Crystal record: In3GaTe4 (R3m)

In3GaTe4 was built from In3GaSe4 (R3m; itself made from InSe by substitution) by replacing Se by Te.

The geometry is from r2SCAN+D3(BJ) (our DFT code, 500 eV cutoff) under symmetry constraints. Values from the hybrid HSE06+D3(BJ) (our DFT code), rVV10 (our DFT code) and the machine-learned potential MACE-MPA-0+D3(BJ) follow a separate relaxation.

Computing times, on virtual CPUs of a shared Intel Xeon server
Method | k-points | One run
r2SCAN+D3(BJ) (our DFT code) | 7×7×7 | 4 min on 2 CPUs
rVV10 (our DFT code) | 7×7×7 | 5.4 min on 1 CPU
TPSS (VASP) | 7×7×7 | not given
RS-DDH (our DFT code) | 4×4×4 | 3.2 min on 2 CPUs
HSE06+D3(BJ) (our DFT code) | 4×4×4 | 3.9 min on 2 CPUs
MACE-MPA-0+D3(BJ) | n/a | under 1 s on 1 CPU
One run is the wall time to compute the 8-atom cell from scratch, at fixed geometry with those k-points, plus any analysis of its bands, orbitals and charges, which differs between methods. One run of RS-DDH (our DFT code) leaves out the run for its permittivity. Semilocal runs correct the energies, forces and stresses of HSE06+D3(BJ) (our DFT code) for a coarse k-mesh, and a single run's time leaves them out.

Spin-orbit coupling is left out of the properties listed below, though the crystal holds Te. HSE06+D3(BJ) (our DFT code): In tests on layered crystals, this functional made a layer's own lattice about 1% too small, and put the layers about 3% too close. The HSE06+D3(BJ) k-mesh is coarse, which can put its gap about 0.05 eV off.

The crystal is trigonal (R3m). Its primitive cell in POSCAR format:
In3GaTe4
1.0
-2.1265 3.6833 0
-4.2531 0 0
2.1265 -1.2278 17.6354
Ga Te In
1 4 3
Direct
0.498 0.498 0.4941
0.6911 0.6911 0.0734
0.5854 0.5854 0.7562
0.1871 0.1871 0.5612
0.0889 0.0889 0.2666
0.9453 0.9453 0.836
0.9978 0.9978 0.9934
0.4487 0.4487 0.3461

At 0 K, r2SCAN+D3(BJ) finds no imaginary vibration at the zone centre.

Property | r2SCAN+D3(BJ) | HSE06+D3(BJ) | rVV10 | MACE-MPA-0+D3(BJ)
Band gap (eV) | 0.59 | 0.68 | 0.00 | n/a
Formation energy (eV/atom) | −0.427 | −0.362 | −0.291 | −0.285
Volume per atom (Å³) | 34.53 | 32.39 | 35.68 | 33.83
Bulk modulus (GPa) | n/a | 30 | 24 | 19
Harmonic-mean electron mass (m_e) | n/a | 0.236 | n/a | n/a
Harmonic-mean hole mass (m_e) | 0.19 | 0.18 | n/a | n/a
Shear modulus (GPa) | n/a | 18 | 13 | 12
Highest TO phonon at Γ (cm⁻¹) | 243 | 254 | 223 | 229

In r2SCAN+D3(BJ) the valence edge is mainly Te p; the conduction edge is mainly Ga s, Te s, Te p and Ga p.